Relaxed structures: SrPdSb

In SrPdSb, every Pd atom was replaced by Zn, Rh or Pt. Each began in the structure of SrPdSb, and the atoms and the lattice relaxed within its symmetry.

SrPdSb (P63/mmc), relaxed in BEEF-vdW (VASP):
{"group": "P6_3/mmc", "cell": {"a": 4.605, "c": 9.289}, "sites": [["Pd", "2c", "1/3", "2/3", 0.25], ["Sb", "2d", "1/3", "2/3", 0.75], ["Sr", "2a", 0, 0, 0]]}

SrPdSb (P63/mmc), relaxed in r2SCAN+rVV10 (VASP):
{"group": "P6_3/mmc", "cell": {"a": 4.515, "c": 9.215}, "sites": [["Pd", "2c", "1/3", "2/3", 0.25], ["Sb", "2d", "1/3", "2/3", 0.75], ["Sr", "2a", 0, 0, 0]]}

SrZnSb (P63/mmc), unstable to distortion according to a learned potential, relaxed in PBEsol (our DFT code) (doubtful: two programs disagree under PBEsol):
{"group": "P6_3/mmc", "cell": {"a": 4.481, "c": 9.2}, "sites": [["Sb", "2d", "1/3", "2/3", 0.75], ["Sr", "2a", 0, 0, 0], ["Zn", "2c", "1/3", "2/3", 0.25]]}

SrZnSb (P63/mmc), unstable to distortion according to a learned potential, relaxed in BEEF-vdW (VASP):
{"group": "P6_3/mmc", "cell": {"a": 4.672, "c": 9.24}, "sites": [["Sb", "2d", "1/3", "2/3", 0.75], ["Sr", "2a", 0, 0, 0], ["Zn", "2c", "1/3", "2/3", 0.25]]}

SrZnSb (P63/mmc), unstable to distortion according to a learned potential, relaxed in r2SCAN+rVV10 (VASP):
{"group": "P6_3/mmc", "cell": {"a": 4.493, "c": 9.37}, "sites": [["Sb", "2d", "1/3", "2/3", 0.75], ["Sr", "2a", 0, 0, 0], ["Zn", "2c", "1/3", "2/3", 0.25]]}

SrRhSb (P63/mmc), relaxed in PBEsol (our DFT code):
{"group": "P6_3/mmc", "cell": {"a": 4.431, "c": 9.086}, "sites": [["Rh", "2c", "1/3", "2/3", 0.25], ["Sb", "2d", "1/3", "2/3", 0.75], ["Sr", "2a", 0, 0, 0]]}

SrRhSb (P63/mmc), relaxed in BEEF-vdW (VASP):
{"group": "P6_3/mmc", "cell": {"a": 4.524, "c": 9.262}, "sites": [["Rh", "2c", "1/3", "2/3", 0.25], ["Sb", "2d", "1/3", "2/3", 0.75], ["Sr", "2a", 0, 0, 0]]}

SrRhSb (P63/mmc), relaxed in r2SCAN+rVV10 (VASP):
{"group": "P6_3/mmc", "cell": {"a": 4.446, "c": 9.214}, "sites": [["Rh", "2c", "1/3", "2/3", 0.25], ["Sb", "2d", "1/3", "2/3", 0.75], ["Sr", "2a", 0, 0, 0]]}

SrPtSb (P63/mmc), relaxed in r2SCAN (our DFT code):
{"group": "P6_3/mmc", "cell": {"a": 4.509, "c": 9.279}, "sites": [["Pt", "2c", "1/3", "2/3", 0.25], ["Sb", "2d", "1/3", "2/3", 0.75], ["Sr", "2a", 0, 0, 0]]}

SrPtSb (P63/mmc), relaxed in PBEsol (our DFT code):
{"group": "P6_3/mmc", "cell": {"a": 4.489, "c": 9.08}, "sites": [["Pt", "2c", "1/3", "2/3", 0.25], ["Sb", "2d", "1/3", "2/3", 0.75], ["Sr", "2a", 0, 0, 0]]}

SrPtSb (P63/mmc), relaxed in BEEF-vdW (VASP):
{"group": "P6_3/mmc", "cell": {"a": 4.583, "c": 9.294}, "sites": [["Pt", "2c", "1/3", "2/3", 0.25], ["Sb", "2d", "1/3", "2/3", 0.75], ["Sr", "2a", 0, 0, 0]]}

SrPtSb (P63/mmc), relaxed in r2SCAN+rVV10 (VASP):
{"group": "P6_3/mmc", "cell": {"a": 4.502, "c": 9.196}, "sites": [["Pt", "2c", "1/3", "2/3", 0.25], ["Sb", "2d", "1/3", "2/3", 0.75], ["Sr", "2a", 0, 0, 0]]}
